Relaxed structures: HfZrO4

One point defect at a time was put into HfZrO4: O vacancy (site 1 of 4); Hf vacancy; Hf-on-Zr antisite. The perfect cell has 24 atoms. Its lattice was held, and the atoms relaxed.

HfZrO4 (Pc), relaxed in r2SCAN (VASP):
{"group": "Pc", "cell": {"a": 5.069, "b": 5.043, "c": 5.253, "beta": 90.19}, "sites": [["Hf", "2a", 0.759, 0.2677, 0.0338], ["O", "2a", 0.0071, 0.4618, 0.7709], ["O", "2a", 0.1165, 0.0729, 0.1296], ["O", "2a", 0.512, 0.4632, 0.7331], ["O", "2a", 0.62, 0.0647, 0.3617], ["Zr", "2a", 0.2594, 0.2658, 0.4708]]}

A neutral O vacancy (site 1 of 4) in HfZrO4 (Pc), 24-atom cell, relaxed in r2SCAN (VASP):
23
Lattice="0.0082 5.0428 5.069 0.0082 -5.0428 5.069 5.2535 -5.0428 0.0085" pbc="T T T"
O 4.557 -5.359 1.925
O 3.839 -2.705 2.479
O 1.244 -2.332 2.455
Zr 5.138 -6.35 3.736
Zr 2.479 -3.713 3.788
Zr 5.106 -1.357 3.755
Zr 2.485 1.328 3.755
O 3.329 -5.406 4.494
O 0.682 -4.681 4.483
O 3.324 -0.372 4.504
O 0.7 0.381 4.5
O 4.073 -7.728 5.039
O 4.068 -2.715 5.038
O 1.432 -2.309 5.022
O 1.428 2.729 5.026
Hf 2.809 -6.4 6.294
Hf 0.166 -3.69 6.259
Hf 2.815 -1.366 6.29
Hf 0.192 1.353 6.298
O 4.475 -5.336 7.03
O 1.886 0.281 7.031
O 3.865 -2.695 7.544
O 1.224 -2.414 7.533

A neutral O vacancy (site 1 of 4) in HfZrO4 (Pc), 24-atom cell, relaxed in PBEsol (VASP):
23
Lattice="0.0085 5.0264 5.0475 0.0085 -5.0264 5.0475 5.2306 -5.0264 0.0088" pbc="T T T"
O 4.554 -5.361 1.898
O 3.841 -2.714 2.472
O 1.262 -2.312 2.45
Zr 5.115 -6.327 3.723
Zr 5.077 -1.357 3.746
Zr 2.461 -3.698 3.791
Zr 2.473 1.337 3.759
O 0.662 -4.648 4.442
O 3.311 -5.405 4.458
O 3.295 -0.383 4.467
O 0.689 0.401 4.467
O 4.034 -7.711 5.02
O 4.035 -2.713 5.02
O 1.402 -2.285 5.002
O 1.406 2.734 5.008
Hf 0.168 -3.673 6.237
Hf 2.809 -6.389 6.273
Hf 2.806 -1.372 6.272
Hf 0.198 1.355 6.284
O 4.464 -5.333 6.991
O 1.89 0.294 6.992
O 3.868 -2.699 7.521
O 1.237 -2.399 7.506

A neutral Hf vacancy in HfZrO4 (Pc), 24-atom cell, spin-polarized, relaxed in r2SCAN (VASP):
23
Lattice="0.0082 5.0428 5.069 0.0082 -5.0428 5.069 5.2535 -5.0428 0.0085" pbc="T T T"
Hf 2.758 -1.503 1.215
O 4.689 -5.504 2.005
O 1.211 -2.208 2.522
O 3.743 -2.65 2.633
Zr 4.992 -1.455 3.696
Zr 2.488 -3.656 3.865
Zr 2.456 1.337 3.85
Zr 5.06 -6.455 3.981
O 3.226 -5.426 4.418
O 3.403 -0.373 4.524
O 0.712 0.36 4.546
O 1.272 2.78 5.032
O 3.86 -7.786 5.056
O 1.438 -2.281 5.124
O 4.028 -2.768 5.151
Hf 2.879 -1.399 6.337
Hf 0.175 1.331 6.428
O 4.471 -5.476 6.791
O 2.042 0.432 6.934
O 2.219 -4.678 6.995
O 3.925 -2.72 7.614
O 1.398 -2.181 7.605
O 0.604 0.499 8.654

A neutral Hf-on-Zr antisite in HfZrO4 (Pc), 24-atom cell, relaxed in r2SCAN (VASP):
24
Lattice="0.0082 5.0428 5.069 0.0082 -5.0428 5.069 5.2535 -5.0428 0.0085" pbc="T T T"
O 4.53 -5.372 1.936
O 3.85 -2.706 2.477
O 1.22 -2.34 2.473
Zr 5.103 -6.385 3.765
Zr 2.478 -3.701 3.757
Zr 5.104 -1.331 3.758
Hf 2.468 1.347 3.75
O 3.323 -5.401 4.491
O 0.699 -4.683 4.494
O 3.315 -0.344 4.477
O 0.702 0.371 4.471
O 4.05 -7.767 5.031
O 4.062 -2.701 5.038
O 1.429 -2.328 5.036
O 1.445 2.703 5.028
Hf 2.81 -6.392 6.294
Hf 0.185 -3.693 6.293
Hf 2.815 -1.346 6.291
Hf 0.189 1.348 6.283
O 4.548 -5.377 6.991
O 1.917 -4.716 7.021
O 1.908 0.321 7.008
O 3.848 -2.717 7.555
O 1.239 -2.347 7.553
